Relaxed structures: MgCd2Se3

One point defect at a time was put into MgCd2Se3: Se vacancy (site 6 of 6); Mg interstitial; Cd interstitial. The perfect cell has 24 atoms. Its lattice was held, and the atoms relaxed.

MgCd2Se3 (Cm), relaxed in r2SCAN+rVV10:
{"group": "Cm", "cell": {"a": 22.197, "b": 4.279, "c": 7.393, "beta": 109.43}, "sites": [["Cd", "2a", 0.0003, 0.5, 0.5002], ["Cd", "2a", 0.1653, 0, 0.495], ["Cd", "2a", 0.3338, 0.5, 0.4989], ["Cd", "2a", 0.3341, 0, 0.0022], ["Mg", "2a", 0.0007, 0, 0.0025], ["Mg", "2a", 0.1657, 0.5, 0.002], ["Se", "2a", 0.1237, 0, 0.1151], ["Se", "2a", 0.1263, 0.5, 0.6335], ["Se", "2a", 0.2885, 0.5, 0.1214], ["Se", "2a", 0.2913, 0, 0.6243], ["Se", "2a", 0.4595, 0.5, 0.6339], ["Se", "2a", 0.4607, 0, 0.1208]]}

A neutral Se vacancy (site 6 of 6) in MgCd2Se3 (Cm), 24-atom cell, relaxed in r2SCAN:
23
Lattice="2.4746 4.2968 -7.0046 2.4746 -4.2967 -7.0046 -11.1492 2.1484 -0.0048" pbc="T T T"
Mg -6.202 2.14 -13.919
Se -2.264 -0.057 -11.317
Se -6.308 2.048 -11.337
Se 1.126 2.144 -11.282
Cd -3.719 2.113 -10.593
Cd 0.379 -0.579 -10.543
Cd 3.671 2.154 -10.49
Se -3.657 -2.141 -7.859
Se -3.664 2.145 -7.906
Mg -1.138 2.139 -7.878
Se 0.045 -0.089 -7.835
Se -7.547 0.016 -7.777
Se -7.484 4.297 -7.787
Cd -4.985 -0.015 -6.999
Cd -4.947 4.315 -6.962
Mg -1.265 -2.141 -6.864
Mg -8.684 2.174 -6.889
Se -4.843 0.06 -4.333
Se -8.835 2.287 -4.31
Cd -2.185 0.463 -3.548
Cd -6.264 2.197 -3.528
Cd 0.622 2.174 -3.468
Se -2.44 0.085 -0.832

A neutral Se vacancy (site 6 of 6) in MgCd2Se3 (Cm), 24-atom cell, relaxed in PBEsol (doubtful: it relaxed to a cell whose proportions differ from the given one's by over 8%):
23
Lattice="2.4574 4.2753 -6.9527 2.458 -4.2753 -6.9525 -11.0797 2.1384 -0.0071" pbc="T T T"
Mg -6.157 2.129 -13.821
Se -2.248 -0.053 -11.226
Se -6.282 2.037 -11.243
Se 1.091 2.132 -11.151
Cd 0.377 -0.599 -10.455
Cd -3.707 2.106 -10.513
Cd 3.634 2.143 -10.416
Se -3.657 2.137 -7.851
Mg -1.124 2.127 -7.914
Se -3.65 -2.131 -7.809
Se 0.046 -0.108 -7.789
Se -7.485 0.018 -7.729
Se -7.421 4.274 -7.74
Cd -4.947 -0.015 -6.946
Cd -4.912 4.295 -6.905
Mg -1.274 -2.131 -6.786
Mg -8.624 2.165 -6.837
Se -4.809 0.06 -4.298
Se -8.786 2.275 -4.262
Cd -2.166 0.489 -3.516
Cd -6.223 2.186 -3.511
Cd 0.623 2.161 -3.436
Se -2.424 0.102 -0.837

A neutral Se vacancy (site 6 of 6) in MgCd2Se3 (Cm), 24-atom cell, relaxed in r2SCAN+rVV10:
23
Lattice="2.4629 4.2788 -6.9706 2.4629 -4.2788 -6.9706 -11.0986 2.1394 -0.0055" pbc="T T T"
Mg -6.172 2.132 -13.85
Se -2.251 -0.055 -11.255
Se -6.285 2.029 -11.275
Se 1.106 2.135 -11.212
Cd 0.378 -0.579 -10.501
Cd -3.705 2.107 -10.538
Cd 3.65 2.14 -10.437
Se -3.645 2.137 -7.86
Mg -1.123 2.132 -7.863
Se -3.641 -2.133 -7.822
Se 0.047 -0.096 -7.801
Se -7.51 0.014 -7.748
Se -7.449 4.277 -7.747
Cd -4.963 -0.016 -6.966
Mg -8.643 2.16 -6.855
Cd -4.924 4.297 -6.925
Mg -1.261 -2.133 -6.822
Se -4.814 0.06 -4.308
Se -8.802 2.277 -4.284
Cd -2.162 0.491 -3.542
Cd -6.24 2.186 -3.514
Cd 0.598 2.158 -3.462
Se -2.425 0.094 -0.833

A neutral Mg interstitial in MgCd2Se3 (Cm), 24-atom cell, relaxed in r2SCAN:
25
Lattice="2.4746 4.2968 -7.0046 2.4746 -4.2967 -7.0046 -11.1492 2.1484 -0.0048" pbc="T T T"
Se -6.147 2.236 -11.566
Se -2.471 0.013 -11.443
Cd 0.075 -0.138 -10.653
Cd 3.524 2.116 -10.551
Cd -3.565 2.189 -10.472
Cd -6.283 -0.003 -9.838
Se -0.156 4.164 -8.118
Se -0.294 0.09 -8.01
Se -3.465 -2.395 -7.895
Se -8.293 0.039 -7.884
Se -3.651 2.347 -7.879
Se -7.622 4.289 -7.92
Cd -4.697 -0.071 -7.688
Mg -1.027 -2.222 -7.161
Mg 2.067 0.159 -7.12
Mg 2.159 4.172 -7.149
Cd -5.13 4.342 -7.051
Mg -1.314 2.202 -6.978
Mg -7.427 0.026 -5.54
Se -4.986 0.037 -4.775
Se -1.323 -2.18 -4.604
Se -8.694 2.05 -4.553
Se -0.946 2.163 -4.47
Cd -2.358 0.113 -3.75
Cd -6.151 2.194 -3.47

A neutral Mg interstitial in MgCd2Se3 (Cm), 24-atom cell, relaxed in PBEsol:
25
Lattice="2.4574 4.2753 -6.9527 2.458 -4.2753 -6.9525 -11.0797 2.1384 -0.0071" pbc="T T T"
Se -2.391 0.013 -11.417
Se -6.108 2.135 -11.373
Cd 0.136 -0.052 -10.614
Cd -3.515 2.139 -10.418
Cd 3.569 2.111 -10.433
Cd -6.673 -0.052 -9.584
Se -0.235 4.036 -8.151
Se -0.257 0.256 -8.016
Se -3.253 -2.253 -7.888
Se -3.785 2.256 -7.858
Se -7.475 4.317 -7.825
Se 2.359 -2.115 -7.684
Cd -4.837 -0.171 -7.632
Mg -0.635 -2.153 -7.242
Cd -4.931 4.468 -7.079
Mg 2.054 0.302 -6.955
Mg 2.023 4.012 -6.992
Mg -1.462 2.198 -6.915
Mg -7.427 -0.025 -5.512
Se -4.93 -0.03 -4.78
Se -1.179 -2.161 -4.688
Se -8.538 2.08 -4.413
Se -0.9 2.163 -4.419
Cd -2.277 0.053 -3.782
Cd -5.98 2.131 -3.507

A neutral Mg interstitial in MgCd2Se3 (Cm), 24-atom cell, relaxed in r2SCAN+rVV10:
25
Lattice="2.4629 4.2788 -6.9706 2.4629 -4.2788 -6.9706 -11.0986 2.1394 -0.0055" pbc="T T T"
Se -6.098 2.208 -11.491
Se -2.458 0.02 -11.371
Cd 0.09 -0.136 -10.618
Cd 3.519 2.094 -10.496
Cd -3.522 2.203 -10.396
Cd -6.344 -0.008 -9.754
Se -0.165 4.113 -8.123
Se -0.31 0.116 -7.992
Se -3.408 -2.389 -7.852
Se -7.581 4.273 -7.876
Se 2.74 -2.098 -7.831
Se -3.668 2.329 -7.814
Cd -4.693 -0.1 -7.667
Mg -0.951 -2.216 -7.161
Mg 2.032 0.191 -7.062
Mg 2.125 4.129 -7.096
Cd -5.102 4.357 -7.005
Mg -1.332 2.2 -6.94
Mg -7.392 0.026 -5.53
Se -4.95 0.038 -4.766
Se -1.295 -2.177 -4.616
Se -8.647 2.049 -4.511
Se -0.887 2.163 -4.446
Cd -2.321 0.113 -3.774
Cd -6.114 2.177 -3.449

A neutral Cd interstitial in MgCd2Se3 (Cm), 24-atom cell, relaxed in r2SCAN:
25
Lattice="2.4746 4.2968 -7.0046 2.4746 -4.2967 -7.0046 -11.1492 2.1484 -0.0048" pbc="T T T"
Se -2.539 0.015 -11.46
Se -6.234 2.11 -11.521
Cd -0.068 0.093 -10.544
Cd -3.713 2.154 -10.529
Se -7.603 0.053 -8.194
Se -7.51 4.336 -7.953
Se -3.692 -2.113 -7.893
Se -0.063 0.055 -7.897
Se -3.748 2.152 -7.914
Se 0.014 4.33 -7.715
Mg 2.404 0.057 -7.176
Mg -1.244 -2.094 -7.078
Mg -1.302 2.185 -7.149
Cd -4.994 4.323 -7.09
Cd -4.96 0.012 -6.96
Cd -7.3 0.099 -5.368
Se -1.56 2.198 -4.62
Se -1.205 -2.142 -4.505
Se -8.773 2.326 -4.526
Se -4.647 -0.042 -4.18
Cd 0.88 2.244 -3.8
Cd 1.239 -2.097 -3.58
Cd -6.155 2.141 -3.527
Cd -2.194 -0.013 -3.318
Mg 0.014 0.042 -0.132

A neutral Cd interstitial in MgCd2Se3 (Cm), 24-atom cell, relaxed in PBEsol (doubtful: it relaxed to a cell whose proportions differ from the given one's by over 8%):
25
Lattice="2.4574 4.2753 -6.9527 2.458 -4.2753 -6.9525 -11.0797 2.1384 -0.0071" pbc="T T T"
Se -2.509 0.035 -11.379
Se -6.237 2.035 -11.406
Cd -3.718 2.142 -10.476
Cd -0.064 0.118 -10.447
Se -7.481 0.052 -8.079
Se -3.668 -2.099 -7.857
Se -3.71 2.165 -7.881
Se -7.435 4.309 -7.898
Se -0.028 0.057 -7.829
Se 0.026 4.32 -7.702
Mg 2.426 0.059 -7.073
Mg -1.271 2.183 -7.099
Mg -1.232 -2.079 -7.038
Cd -4.915 0.03 -6.969
Cd -4.945 4.312 -7.041
Cd -7.32 0.062 -5.278
Se -1.6 2.197 -4.575
Se -1.184 -2.128 -4.467
Se -8.715 2.328 -4.441
Se -4.677 -0.021 -4.245
Cd 0.811 2.195 -3.727
Cd 1.25 -2.11 -3.556
Cd -6.125 2.159 -3.52
Cd -2.234 -0.028 -3.341
Mg 0.032 0.028 -0.108

A neutral Cd interstitial in MgCd2Se3 (Cm), 24-atom cell, relaxed in r2SCAN+rVV10:
25
Lattice="2.4629 4.2788 -6.9706 2.4629 -4.2788 -6.9706 -11.0986 2.1394 -0.0055" pbc="T T T"
Se -6.22 2.088 -11.464
Se -2.529 0.014 -11.407
Cd -0.07 0.106 -10.489
Cd -3.713 2.137 -10.483
Se -7.554 0.055 -8.165
Se -3.675 -2.101 -7.856
Se -0.051 0.058 -7.855
Se -3.734 2.137 -7.878
Se -7.468 4.319 -7.917
Se 0.021 4.316 -7.664
Mg -1.238 -2.079 -7.05
Mg 2.409 0.055 -7.139
Mg -1.296 2.177 -7.123
Cd -4.963 4.305 -7.059
Cd -4.939 0.011 -6.916
Cd -7.276 0.095 -5.334
Se -1.594 2.186 -4.606
Se -1.192 -2.131 -4.486
Se -8.731 2.334 -4.5
Se -4.624 -0.054 -4.15
Cd 0.836 2.233 -3.794
Cd 1.246 -2.083 -3.567
Cd -6.126 2.127 -3.514
Cd -2.173 -0.021 -3.288
Mg 0.03 0.046 -0.132
